Relaxed structures: CaGeSeO6

In CaGeSeO6, every Ge atom was replaced by Si, Ti, Sn or Pb. Each began in the structure of CaGeSeO6, and the atoms and the lattice relaxed within its symmetry.

CaGeSeO6 (P312), relaxed in r2SCAN (VASP):
{"group": "P312", "cell": {"a": 4.881, "c": 5.09}, "sites": [["Ca", "1a", 0, 0, 0], ["Ge", "1d", "1/3", "2/3", 0.5], ["O", "6l", 0.3825, 0.0131, 0.7028], ["Se", "1f", "2/3", "1/3", 0.5]]}

CaGeSeO6 (P312), relaxed in PBEsol (VASP):
{"group": "P312", "cell": {"a": 4.891, "c": 5.069}, "sites": [["Ca", "1a", 0, 0, 0], ["Ge", "1d", "1/3", "2/3", 0.5], ["O", "6l", 0.3817, 0.0124, 0.7054], ["Se", "1f", "2/3", "1/3", 0.5]]}

CaSiSeO6 (P312), relaxed in r2SCAN (VASP):
{"group": "P312", "cell": {"a": 4.741, "c": 5.105}, "sites": [["Ca", "1a", 0, 0, 0], ["O", "6l", 0.0026, 0.3802, 0.697], ["Se", "1f", "2/3", "1/3", 0.5], ["Si", "1d", "1/3", "2/3", 0.5]]}

CaSiSeO6 (P312), relaxed in PBEsol (VASP):
{"group": "P312", "cell": {"a": 4.753, "c": 5.085}, "sites": [["Ca", "1a", 0, 0, 0], ["O", "6l", 0.0036, 0.3802, 0.6995], ["Se", "1f", "2/3", "1/3", 0.5], ["Si", "1d", "1/3", "2/3", 0.5]]}

CaTiSeO6 (P312), relaxed in PBEsol (VASP):
{"group": "P312", "cell": {"a": 5.004, "c": 4.982}, "sites": [["Ca", "1a", 0, 0, 0], ["O", "6l", 0.386, 0.0212, 0.7075], ["Se", "1f", "2/3", "1/3", 0.5], ["Ti", "1d", "1/3", "2/3", 0.5]]}

CaSnSeO6 (P312), relaxed in r2SCAN (VASP):
{"group": "P312", "cell": {"a": 5.129, "c": 5.008}, "sites": [["Ca", "1a", 0, 0, 0], ["O", "6l", 0.3876, 0.036, 0.7096], ["Se", "1f", "2/3", "1/3", 0.5], ["Sn", "1d", "1/3", "2/3", 0.5]]}

CaSnSeO6 (P312), relaxed in PBEsol (VASP):
{"group": "P312", "cell": {"a": 5.135, "c": 4.989}, "sites": [["Ca", "1a", 0, 0, 0], ["O", "6l", 0.3868, 0.0354, 0.7122], ["Se", "1f", "2/3", "1/3", 0.5], ["Sn", "1d", "1/3", "2/3", 0.5]]}

CaSnSeO6 (P312), relaxed in HSE06 (VASP):
{"group": "P312", "cell": {"a": 5.111, "c": 5.031}, "sites": [["Ca", "1a", 0, 0, 0], ["O", "6l", 0.3889, 0.037, 0.7064], ["Se", "1f", "2/3", "1/3", 0.5], ["Sn", "1d", "1/3", "2/3", 0.5]]}

CaPbSeO6 (P312), relaxed in PBEsol (VASP):
{"group": "P312", "cell": {"a": 5.273, "c": 4.943}, "sites": [["Ca", "1a", 0, 0, 0], ["O", "6l", 0.3898, 0.0487, 0.7165], ["Pb", "1d", "1/3", "2/3", 0.5], ["Se", "1f", "2/3", "1/3", 0.5]]}

CaPbSeO6 (P312), relaxed in HSE06 (VASP):
{"group": "P312", "cell": {"a": 5.241, "c": 4.989}, "sites": [["Ca", "1a", 0, 0, 0], ["O", "6l", 0.3916, 0.0491, 0.7101], ["Pb", "1d", "1/3", "2/3", 0.5], ["Se", "1f", "2/3", "1/3", 0.5]]}

CaTiSeO6 (P312), held on the lattice of CaGeSeO6, relaxed in r2SCAN (VASP):
{"group": "P312", "cell": {"a": 4.881, "c": 5.09}, "sites": [["Ca", "1a", 0, 0, 0], ["O", "6l", 0.3828, 0.0227, 0.7045], ["Se", "1f", "2/3", "1/3", 0.5], ["Ti", "1d", "1/3", "2/3", 0.5]]}

CaTiSeO6 (P312), held on the lattice of CaGeSeO6, relaxed in PBEsol (VASP):
{"group": "P312", "cell": {"a": 4.891, "c": 5.069}, "sites": [["Ca", "1a", 0, 0, 0], ["O", "6l", 0.3819, 0.0207, 0.7064], ["Se", "1f", "2/3", "1/3", 0.5], ["Ti", "1d", "1/3", "2/3", 0.5]]}

CaTiSeO6 (P312), held on the lattice of CaGeSeO6, relaxed in HSE06 (VASP):
{"group": "P312", "cell": {"a": 4.863, "c": 5.101}, "sites": [["Ca", "1a", 0, 0, 0], ["O", "6l", 0.3841, 0.0234, 0.702], ["Se", "1f", "2/3", "1/3", 0.5], ["Ti", "1d", "1/3", "2/3", 0.5]]}
